Relaxed structures: TaP

A uniaxial stress strained TaP along [110]. Positive strain is tensile. The atoms and the rest of the lattice relaxed, so that the only stress is the imposed one.

TaP (I41md), relaxed in SG4 (VASP):
{"group": "I4_1md", "cell": {"a": 3.309, "c": 11.266}, "sites": [["P", "4a", 0, 0, 0.333], ["Ta", "4a", 0, 0, 0.7502]]}

TaP (I41md), relaxed in revTPSS (VASP):
{"group": "I4_1md", "cell": {"a": 3.318, "c": 11.284}, "sites": [["P", "4a", 0, 0, 0.3329], ["Ta", "4a", 0, 0, 0.7503]]}

TaP (I41md), relaxed in B1WC (VASP):
{"group": "I4_1md", "cell": {"a": 3.299, "c": 11.285}, "sites": [["P", "4a", 0, 0, 0.3331], ["Ta", "4a", 0, 0, 0.7501]]}

TaP (I41md), -0.8% uniaxial strain along [110], relaxed in SG4 (VASP):
{"group": "Fdd2", "cell": {"a": 4.642, "b": 4.679, "c": 11.31}, "sites": [["P", "8a", 0, 0, 0.6668], ["Ta", "8a", 0, 0, 0.25]]}

TaP (I41md), -0.8% uniaxial strain along [110], relaxed in WC (Quantum ESPRESSO):
{"group": "Fdd2", "cell": {"a": 4.654, "b": 4.692, "c": 11.372}, "sites": [["P", "8a", 0, 0, 0.6668], ["Ta", "8a", 0, 0, 0.25]]}

TaP (I41md), -0.8% uniaxial strain along [110], relaxed in revTPSS (VASP):
{"group": "Fdd2", "cell": {"a": 4.654, "b": 4.691, "c": 11.328}, "sites": [["P", "8a", 0, 0, 0.6669], ["Ta", "8a", 0, 0, 0.2499]]}

TaP (I41md), -0.8% uniaxial strain along [110], relaxed in B1WC (VASP):
{"group": "Fdd2", "cell": {"a": 4.629, "b": 4.666, "c": 11.324}, "sites": [["P", "8a", 0, 0, 0.6668], ["Ta", "8a", 0, 0, 0.25]]}

TaP (I41md), -1.6% uniaxial strain along [110], relaxed in r2SCAN (our DFT code):
{"group": "Fdd2", "cell": {"a": 4.623, "b": 4.696, "c": 11.505}, "sites": [["P", "8a", 0, 0, 0.6664], ["Ta", "8a", 0, 0, 0.2504]]}

TaP (I41md), -1.6% uniaxial strain along [110], relaxed in PBEsol (our DFT code):
{"group": "Fdd2", "cell": {"a": 4.605, "b": 4.678, "c": 11.377}, "sites": [["P", "8a", 0, 0, 0.6666], ["Ta", "8a", 0, 0, 0.2502]]}

TaP (I41md), -1.6% uniaxial strain along [110], relaxed in SG4 (VASP):
{"group": "Fdd2", "cell": {"a": 4.604, "b": 4.677, "c": 11.361}, "sites": [["P", "8a", 0, 0, 0.6666], ["Ta", "8a", 0, 0, 0.2502]]}

TaP (I41md), -1.6% uniaxial strain along [110], relaxed in WC (Quantum ESPRESSO):
{"group": "Fdd2", "cell": {"a": 4.617, "b": 4.69, "c": 11.419}, "sites": [["P", "8a", 0, 0, 0.6665], ["Ta", "8a", 0, 0, 0.2503]]}

TaP (I41md), -1.6% uniaxial strain along [110], relaxed in revTPSS (VASP):
{"group": "Fdd2", "cell": {"a": 4.617, "b": 4.689, "c": 11.376}, "sites": [["P", "8a", 0, 0, 0.6666], ["Ta", "8a", 0, 0, 0.2502]]}

TaP (I41md), -1.6% uniaxial strain along [110], relaxed in B1WC (VASP):
{"group": "Fdd2", "cell": {"a": 4.591, "b": 4.666, "c": 11.364}, "sites": [["P", "8a", 0, 0, 0.6666], ["Ta", "8a", 0, 0, 0.2502]]}

TaP (I41md), -2.4% uniaxial strain along [110], relaxed in r2SCAN (our DFT code):
{"group": "Fdd2", "cell": {"a": 4.585, "b": 4.697, "c": 11.546}, "sites": [["P", "8a", 0, 0, 0.6662], ["Ta", "8a", 0, 0, 0.2506]]}

TaP (I41md), -2.4% uniaxial strain along [110], relaxed in PBEsol (our DFT code):
{"group": "Fdd2", "cell": {"a": 4.567, "b": 4.675, "c": 11.433}, "sites": [["P", "8a", 0, 0, 0.6663], ["Ta", "8a", 0, 0, 0.2505]]}

TaP (I41md), -2.4% uniaxial strain along [110], relaxed in SG4 (VASP):
{"group": "Fdd2", "cell": {"a": 4.567, "b": 4.675, "c": 11.415}, "sites": [["P", "8a", 0, 0, 0.6664], ["Ta", "8a", 0, 0, 0.2504]]}

TaP (I41md), -2.4% uniaxial strain along [110], relaxed in WC (Quantum ESPRESSO):
{"group": "Fdd2", "cell": {"a": 4.579, "b": 4.689, "c": 11.473}, "sites": [["P", "8a", 0, 0, 0.6663], ["Ta", "8a", 0, 0, 0.2505]]}

TaP (I41md), -2.4% uniaxial strain along [110], relaxed in revTPSS (VASP):
{"group": "Fdd2", "cell": {"a": 4.579, "b": 4.687, "c": 11.429}, "sites": [["P", "8a", 0, 0, 0.6664], ["Ta", "8a", 0, 0, 0.2504]]}

TaP (I41md), -2.4% uniaxial strain along [110], relaxed in B1WC (VASP):
{"group": "Fdd2", "cell": {"a": 4.554, "b": 4.667, "c": 11.406}, "sites": [["P", "8a", 0, 0, 0.6664], ["Ta", "8a", 0, 0, 0.2504]]}

TaP (I41md), -2.4% uniaxial strain along [110], other dimensions held, relaxed in r2SCAN (our DFT code):
{"group": "Fdd2", "cell": {"a": 4.585, "b": 4.698, "c": 11.409}, "sites": [["P", "8a", 0, 0, 0.6664], ["Ta", "8a", 0, 0, 0.2504]]}

TaP (I41md), -2.4% uniaxial strain along [110], other dimensions held, relaxed in PBEsol (our DFT code):
{"group": "Fdd2", "cell": {"a": 4.567, "b": 4.68, "c": 11.283}, "sites": [["P", "8a", 0, 0, 0.6667], ["Ta", "8a", 0, 0, 0.2501]]}

TaP (I41md), -2.4% uniaxial strain along [110], other dimensions held, relaxed in SG4 (VASP):
{"group": "Fdd2", "cell": {"a": 4.567, "b": 4.679, "c": 11.266}, "sites": [["P", "8a", 0, 0, 0.6667], ["Ta", "8a", 0, 0, 0.2501]]}

TaP (I41md), -2.4% uniaxial strain along [110], other dimensions held, relaxed in WC (Quantum ESPRESSO):
{"group": "Fdd2", "cell": {"a": 4.579, "b": 4.692, "c": 11.328}, "sites": [["P", "8a", 0, 0, 0.6666], ["Ta", "8a", 0, 0, 0.2502]]}

TaP (I41md), -2.4% uniaxial strain along [110], other dimensions held, relaxed in revTPSS (VASP):
{"group": "Fdd2", "cell": {"a": 4.579, "b": 4.692, "c": 11.284}, "sites": [["P", "8a", 0, 0, 0.6667], ["Ta", "8a", 0, 0, 0.2501]]}

TaP (I41md), -2.4% uniaxial strain along [110], other dimensions held, relaxed in B1WC (VASP):
{"group": "Fdd2", "cell": {"a": 4.554, "b": 4.666, "c": 11.285}, "sites": [["P", "8a", 0, 0, 0.6666], ["Ta", "8a", 0, 0, 0.2502]]}
